Relaxed structures: SnSiS2Se2

Biaxial strain was applied to SnSiS2Se2 in the (001) plane. Positive strain is tensile. Indices refer to the conventional cell of the ordered crystal (C2). On the tetragonal axes of the simpler crystal in which S and Se aren't told apart, (001) is of the type {110}. The atoms and the rest of the lattice relaxed, so that the only stress is the imposed one.

SnSiS2Se2 (C2), +1.5% biaxial strain in the (001) plane, relaxed in PBEsol:
{"group": "C2", "cell": {"a": 8.128, "b": 9.59, "c": 5.692, "beta": 133.38}, "sites": [["S", "4c", 0.2287, 0.1171, 0.0064], ["Se", "4c", 0.2161, 0.8818, 0.4733], ["Si", "2a", 0, 0.0036, 0], ["Sn", "2b", 0, 0.2485, 0.5]]}

SnSiS2Se2 (C2), +3% biaxial strain in the (001) plane, relaxed in PBEsol:
{"group": "C2", "cell": {"a": 8.035, "b": 9.732, "c": 5.697, "beta": 132.54}, "sites": [["S", "4c", 0.2267, 0.1172, 0.9995], ["Se", "4c", 0.2125, 0.8827, 0.4669], ["Si", "2a", 0, 0.0031, 0], ["Sn", "2b", 0, 0.2473, 0.5]]}

SnSiS2Se2 (C2), +4.5% biaxial strain in the (001) plane, relaxed in PBEsol:
{"group": "C2", "cell": {"a": 7.951, "b": 9.873, "c": 5.708, "beta": 131.74}, "sites": [["S", "4c", 0.2244, 0.117, 0.9924], ["Se", "4c", 0.2092, 0.8835, 0.4606], ["Si", "2a", 0, 0.0026, 0], ["Sn", "2b", 0, 0.2463, 0.5]]}

SnSiS2Se2 (C2), +4.5% biaxial strain in the (001) plane, other dimensions held, relaxed in PBEsol:
{"group": "C2", "cell": {"a": 8.231, "b": 9.873, "c": 5.817, "beta": 132.92}, "sites": [["S", "4c", 0.217, 0.116, 0.9891], ["Se", "4c", 0.2159, 0.8834, 0.4598], ["Si", "2a", 0, 0.0036, 0], ["Sn", "2b", 0, 0.2476, 0.5]]}
